Relaxed structures: CoSi

In CoSi, one Co atom in 16 was replaced by In or Sn. All runs used one cell of 32 atoms, in which the atoms and the lattice relaxed.

In substituting for Co in CoSi (Pm-3m), 1 in 16, spin-polarized, relaxed in r2SCAN:
{"group": "Fm-3m", "cell": {"a": 11.212}, "sites": [["Co", "4b", 0, 0, 0.5], ["Co", "8c", 0.25, 0.25, 0.25], ["Co", "24d", 0, 0.25, 0.25], ["Co", "24e", 0, 0, 0.2514], ["In", "4a", 0, 0, 0], ["Si", "32f", 0.1236, 0.1236, 0.3764], ["Si", "32f", 0.1344, 0.1344, 0.1344]]}

In substituting for Co in CoSi (Pm-3m), 1 in 16, spin-polarized, relaxed in PBEsol:
{"group": "Fm-3m", "cell": {"a": 11.182}, "sites": [["Co", "4b", 0, 0, 0.5], ["Co", "8c", 0.25, 0.25, 0.25], ["Co", "24d", 0, 0.25, 0.25], ["Co", "24e", 0, 0, 0.2498], ["In", "4a", 0, 0, 0], ["Si", "32f", 0.1234, 0.1234, 0.3766], ["Si", "32f", 0.1344, 0.1344, 0.1344]]}

Sn substituting for Co in CoSi (Pm-3m), 1 in 16, spin-polarized, relaxed in r2SCAN (doubtful: the cells may differ in a second way, such as a distortion that only some of them made, so their differences needn't come from the stated change):
32
Lattice="-0.0548 -5.6438 -5.7229 -5.7042 5.5996 -0.0103 5.7497 5.6454 0.0534" pbc="T T T"
Co -0.094 -2.751 -5.653
Co 2.513 -2.594 -5.554
Co -2.622 0.494 -5.431
Sn -0.136 4.992 -5.4
Co 2.771 -0.037 -5.111
Si -1.134 2.096 -4.851
Si 2.322 3.6 -4.73
Si 0.982 -1.306 -4.294
Si -4.611 1.486 -4.178
Si 3.948 1.738 -4.204
Si 1.231 1.2 -3.841
Si -1.382 -0.182 -3.663
Co 0.316 3.255 -3.61
Si -2.015 4.065 -3.623
Co -2.665 1.94 -3.198
Co 2.166 5.178 -3.154
Co 5.432 2.915 -2.923
Co -0.399 5.723 -2.873
Co 2.654 2.76 -2.525
Co -2.917 5.76 -2.398
Co 0.249 -0.318 -2.188
Si -0.705 1.857 -2.013
Si -3.871 3.532 -2.027
Si 0.905 4.05 -1.589
Si 3.579 4.514 -1.423
Si 1.855 6.467 -1.353
Si -1.369 7.252 -1.426
Si 1.449 1.38 -0.992
Si -1.67 4.479 -0.894
Co -2.44 2.367 -0.641
Co 0.709 8.168 -0.367
Co 0.057 5.703 -0.07

Sn substituting for Co in CoSi (Pm-3m), 1 in 16, spin-polarized, relaxed in PBEsol (doubtful: the cells may differ in a second way, such as a distortion that only some of them made, so their differences needn't come from the stated change):
32
Lattice="-0.0336 -5.6491 -5.7591 -5.7107 5.5875 0.028 5.7291 5.6059 0.0768" pbc="T T T"
Co -0.091 -2.779 -5.671
Co 2.525 -2.624 -5.579
Co -2.604 0.434 -5.412
Sn -0.116 4.961 -5.356
Co 2.757 -0.062 -5.127
Si -1.137 2.023 -4.846
Si 2.287 3.57 -4.725
Si 1.029 -1.345 -4.334
Si 3.936 1.694 -4.197
Si -4.587 1.494 -4.133
Si 1.213 1.159 -3.838
Si -1.343 -0.455 -3.736
Co 0.274 3.185 -3.587
Si -1.998 4.072 -3.602
Co -2.632 1.967 -3.174
Co 2.158 5.16 -3.124
Co 5.382 2.95 -2.949
Co -0.4 5.701 -2.828
Co 2.653 2.751 -2.519
Co -2.913 5.749 -2.371
Co 0.254 -0.314 -2.168
Si -3.871 3.538 -2.004
Si -0.732 1.776 -1.946
Si 0.894 4.018 -1.58
Si 3.577 4.517 -1.38
Si -1.37 7.225 -1.397
Si 1.814 6.451 -1.342
Si 1.472 1.372 -0.99
Si -1.666 4.451 -0.883
Co -2.461 2.353 -0.615
Co 0.664 8.152 -0.336
Co 0.049 5.678 -0.051
